Relaxed structures: WSSe

One point defect at a time was put into strained WSSe: S vacancy; Cu interstitial. The perfect cell has 24 atoms. Its lattice was held, and the atoms relaxed.

A neutral S vacancy in WSSe (P-3m1), under +1.5% of biaxial strain in the (0001) plane (on the ordered crystal's own axes), 24-atom cell, relaxed in PBE+D3(BJ) (VASP):
{"group": "P3m1", "cell": {"a": 6.528, "c": 12.403}, "sites": [["S", "1b", "1/3", "2/3", 0.3833], ["S", "3d", 0.0016, 0.5008, 0.6177], ["S", "3d", 0.3329, 0.1664, 0.3834], ["Se", "1a", 0, 0, 0.8776], ["Se", "1b", "1/3", "2/3", 0.1232], ["Se", "3d", 0.3334, 0.1667, 0.1231], ["Se", "3d", 0.5025, 0.0051, 0.8754], ["W", "1a", 0, 0, 0.2604], ["W", "1b", "1/3", "2/3", 0.7393], ["W", "3d", 0.3248, 0.1624, 0.7395], ["W", "3d", 0.5, 0.0001, 0.2605]]}

A neutral Cu interstitial in WSSe (P-3m1), under +1.5% of biaxial strain in the (0001) plane (on the ordered crystal's own axes), 24-atom cell, relaxed in PBE+D3(BJ) (VASP):
{"group": "C2/m", "cell": {"a": 11.308, "b": 6.528, "c": 12.403, "beta": 90.0}, "sites": [["Cu", "2b", 0, 0.5, 0], ["S", "4i", 0.1656, 0.5, 0.8771], ["S", "4i", 0.1666, 0, 0.877], ["S", "8j", 0.0829, 0.2516, 0.1229], ["Se", "4i", 0.1666, 0, 0.616], ["Se", "4i", "1/6", 0.5, 0.6163], ["Se", "8j", 0.0834, 0.25, 0.3837], ["W", "4i", 0.1667, 0, 0.2478], ["W", "4i", 0.167, 0.5, 0.2466], ["W", "8j", 0.0834, 0.2496, 0.7534]]}
